Relaxed structures: Rh2Zn4GeSi

In Rh2Zn4GeSi, one Rh atom in 8 (next to 3 Ge and 8 Zn) was replaced by Pt or Au. All runs used one cell of 32 atoms, in which the atoms and the lattice relaxed.

Rh2Zn4GeSi (P-6m2), relaxed in PBEsol:
{"group": "P-6m2", "cell": {"a": 4.071, "c": 8.142}, "sites": [["Ge", "1c", "1/3", "2/3", 0], ["Rh", "1b", 0, 0, 0.5], ["Rh", "1e", "2/3", "1/3", 0], ["Si", "1d", "1/3", "2/3", 0.5], ["Zn", "2g", 0, 0, 0.1799], ["Zn", "2i", "2/3", "1/3", 0.325]]}

Rh2Zn4GeSi (P-6m2), relaxed in r2SCAN+SOC:
{"group": "P-6m2", "cell": {"a": 4.082, "c": 8.205}, "sites": [["Ge", "1c", "1/3", "2/3", 0], ["Rh", "1b", 0, 0, 0.5], ["Rh", "1e", "2/3", "1/3", 0], ["Si", "1d", "1/3", "2/3", 0.5], ["Zn", "2g", 0, 0, 0.18], ["Zn", "2i", "2/3", "1/3", 0.3255]]}

Rh2Zn4GeSi (P-6m2), relaxed in HSE06:
{"group": "P-6m2", "cell": {"a": 4.085, "c": 8.252}, "sites": [["Ge", "1c", "1/3", "2/3", 0], ["Rh", "1b", 0, 0, 0.5], ["Rh", "1e", "2/3", "1/3", 0], ["Si", "1d", "1/3", "2/3", 0.5], ["Zn", "2g", 0, 0, 0.1792], ["Zn", "2i", "2/3", "1/3", 0.3257]]}

Rh2Zn4GeSi (P-6m2), relaxed in HISS:
{"group": "P-6m2", "cell": {"a": 4.064, "c": 8.215}, "sites": [["Ge", "1c", "1/3", "2/3", 0], ["Rh", "1b", 0, 0, 0.5], ["Rh", "1e", "2/3", "1/3", 0], ["Si", "1d", "1/3", "2/3", 0.5], ["Zn", "2g", 0, 0, 0.1786], ["Zn", "2i", "2/3", "1/3", 0.3262]]}

Pt substituting for Rh (next to 3 Ge and 8 Zn) in Rh2Zn4GeSi (P-6m2), 1 in 8, relaxed in r2SCAN:
{"group": "P-6m2", "cell": {"a": 8.199, "c": 8.177}, "sites": [["Ge", "1c", "1/3", "2/3", 0], ["Ge", "3j", 0.3394, 0.1697, 0], ["Pt", "1a", 0, 0, 0], ["Rh", "1f", "2/3", "1/3", 0.5], ["Rh", "3j", 0.0017, 0.5008, 0], ["Rh", "3k", 0.1664, 0.3329, 0.5], ["Si", "1d", "1/3", "2/3", 0.5], ["Si", "3k", 0.3334, 0.1667, 0.5], ["Zn", "2g", 0, 0, 0.3288], ["Zn", "2i", "2/3", "1/3", 0.181], ["Zn", "6n", 0.169, 0.338, 0.1803], ["Zn", "6n", 0.5005, 0.001, 0.3275]]}

Pt substituting for Rh (next to 3 Ge and 8 Zn) in Rh2Zn4GeSi (P-6m2), 1 in 8, relaxed in PBEsol:
{"group": "P-6m2", "cell": {"a": 8.177, "c": 8.114}, "sites": [["Ge", "1c", "1/3", "2/3", 0], ["Ge", "3j", 0.3395, 0.1697, 0], ["Pt", "1a", 0, 0, 0], ["Rh", "1f", "2/3", "1/3", 0.5], ["Rh", "3j", 0.0018, 0.5009, 0], ["Rh", "3k", 0.1664, 0.3328, 0.5], ["Si", "1d", "1/3", "2/3", 0.5], ["Si", "3k", 0.3334, 0.1667, 0.5], ["Zn", "2g", 0, 0, 0.3282], ["Zn", "2i", "2/3", "1/3", 0.1807], ["Zn", "6n", 0.1689, 0.3378, 0.1801], ["Zn", "6n", 0.5005, 0.0009, 0.3269]]}

Pt substituting for Rh (next to 3 Ge and 8 Zn) in Rh2Zn4GeSi (P-6m2), 1 in 8, relaxed in r2SCAN+SOC:
{"group": "P-6m2", "cell": {"a": 8.197, "c": 8.176}, "sites": [["Ge", "1c", "1/3", "2/3", 0], ["Ge", "3j", 0.3392, 0.1696, 0], ["Pt", "1a", 0, 0, 0], ["Rh", "1f", "2/3", "1/3", 0.5], ["Rh", "3j", 0.0016, 0.5008, 0], ["Rh", "3k", 0.1664, 0.3329, 0.5], ["Si", "1d", "1/3", "2/3", 0.5], ["Si", "3k", 0.3334, 0.1667, 0.5], ["Zn", "2g", 0, 0, 0.3286], ["Zn", "2i", "2/3", "1/3", 0.181], ["Zn", "6n", 0.169, 0.338, 0.1803], ["Zn", "6n", 0.5005, 0.001, 0.3275]]}

Pt substituting for Rh (next to 3 Ge and 8 Zn) in Rh2Zn4GeSi (P-6m2), 1 in 8, relaxed in HSE06:
{"group": "P-6m2", "cell": {"a": 8.204, "c": 8.224}, "sites": [["Ge", "1c", "1/3", "2/3", 0], ["Ge", "3j", 0.3398, 0.1699, 0], ["Pt", "1a", 0, 0, 0], ["Rh", "1f", "2/3", "1/3", 0.5], ["Rh", "3j", 0.0017, 0.5008, 0], ["Rh", "3k", 0.1664, 0.3328, 0.5], ["Si", "1d", "1/3", "2/3", 0.5], ["Si", "3k", 0.3334, 0.1667, 0.5], ["Zn", "2g", 0, 0, 0.3289], ["Zn", "2i", "2/3", "1/3", 0.1804], ["Zn", "6n", 0.1687, 0.3375, 0.1795], ["Zn", "6n", 0.5004, 0.0008, 0.3276]]}

Au substituting for Rh (next to 3 Ge and 8 Zn) in Rh2Zn4GeSi (P-6m2), 1 in 8, relaxed in r2SCAN:
{"group": "P-6m2", "cell": {"a": 8.24, "c": 8.156}, "sites": [["Au", "1a", 0, 0, 0], ["Ge", "1c", "1/3", "2/3", 0], ["Ge", "3j", 0.346, 0.173, 0], ["Rh", "1f", "2/3", "1/3", 0.5], ["Rh", "3j", 0.0033, 0.5016, 0], ["Rh", "3k", 0.1661, 0.3322, 0.5], ["Si", "1d", "1/3", "2/3", 0.5], ["Si", "3k", 0.3336, 0.1668, 0.5], ["Zn", "2g", 0, 0, 0.332], ["Zn", "2i", "2/3", "1/3", 0.1812], ["Zn", "6n", 0.1722, 0.3444, 0.1813], ["Zn", "6n", 0.5012, 0.0024, 0.3294]]}

Au substituting for Rh (next to 3 Ge and 8 Zn) in Rh2Zn4GeSi (P-6m2), 1 in 8, relaxed in PBEsol:
{"group": "P-6m2", "cell": {"a": 8.217, "c": 8.096}, "sites": [["Au", "1a", 0, 0, 0], ["Ge", "1c", "1/3", "2/3", 0], ["Ge", "3j", 0.3458, 0.1729, 0], ["Rh", "1f", "2/3", "1/3", 0.5], ["Rh", "3j", 0.0034, 0.5017, 0], ["Rh", "3k", 0.166, 0.3321, 0.5], ["Si", "1d", "1/3", "2/3", 0.5], ["Si", "3k", 0.3337, 0.1668, 0.5], ["Zn", "2g", 0, 0, 0.3311], ["Zn", "2i", "2/3", "1/3", 0.181], ["Zn", "6n", 0.172, 0.3439, 0.1809], ["Zn", "6n", 0.5012, 0.0023, 0.3287]]}

Au substituting for Rh (next to 3 Ge and 8 Zn) in Rh2Zn4GeSi (P-6m2), 1 in 8, relaxed in r2SCAN+SOC:
{"group": "P-6m2", "cell": {"a": 8.238, "c": 8.155}, "sites": [["Au", "1a", 0, 0, 0], ["Ge", "1c", "1/3", "2/3", 0], ["Ge", "3j", 0.3455, 0.1728, 0], ["Rh", "1f", "2/3", "1/3", 0.5], ["Rh", "3j", 0.0032, 0.5016, 0], ["Rh", "3k", 0.1661, 0.3322, 0.5], ["Si", "1d", "1/3", "2/3", 0.5], ["Si", "3k", 0.3336, 0.1668, 0.5], ["Zn", "2g", 0, 0, 0.3319], ["Zn", "2i", "2/3", "1/3", 0.1811], ["Zn", "6n", 0.1721, 0.3442, 0.1811], ["Zn", "6n", 0.5012, 0.0024, 0.3294]]}

Au substituting for Rh (next to 3 Ge and 8 Zn) in Rh2Zn4GeSi (P-6m2), 1 in 8, relaxed in HSE06:
{"group": "P-6m2", "cell": {"a": 8.248, "c": 8.201}, "sites": [["Au", "1a", 0, 0, 0], ["Ge", "1c", "1/3", "2/3", 0], ["Ge", "3j", 0.3467, 0.1734, 0], ["Rh", "1f", "2/3", "1/3", 0.5], ["Rh", "3j", 0.0033, 0.5016, 0], ["Rh", "3k", 0.1661, 0.3322, 0.5], ["Si", "1d", "1/3", "2/3", 0.5], ["Si", "3k", 0.3337, 0.1669, 0.5], ["Zn", "2g", 0, 0, 0.3323], ["Zn", "2i", "2/3", "1/3", 0.181], ["Zn", "6n", 0.1718, 0.3435, 0.1806], ["Zn", "6n", 0.5012, 0.0023, 0.3294]]}

Au substituting for Rh (next to 3 Ge and 8 Zn) in Rh2Zn4GeSi (P-6m2), 1 in 8, relaxed in HISS:
{"group": "P-6m2", "cell": {"a": 8.207, "c": 8.164}, "sites": [["Au", "1a", 0, 0, 0], ["Ge", "1c", "1/3", "2/3", 0], ["Ge", "3j", 0.3468, 0.1734, 0], ["Rh", "1f", "2/3", "1/3", 0.5], ["Rh", "3j", 0.0032, 0.5016, 0], ["Rh", "3k", 0.1661, 0.3322, 0.5], ["Si", "1d", "1/3", "2/3", 0.5], ["Si", "3k", 0.3338, 0.1669, 0.5], ["Zn", "2g", 0, 0, 0.3329], ["Zn", "2i", "2/3", "1/3", 0.1805], ["Zn", "6n", 0.1717, 0.3434, 0.1801], ["Zn", "6n", 0.5011, 0.0023, 0.3299]]}
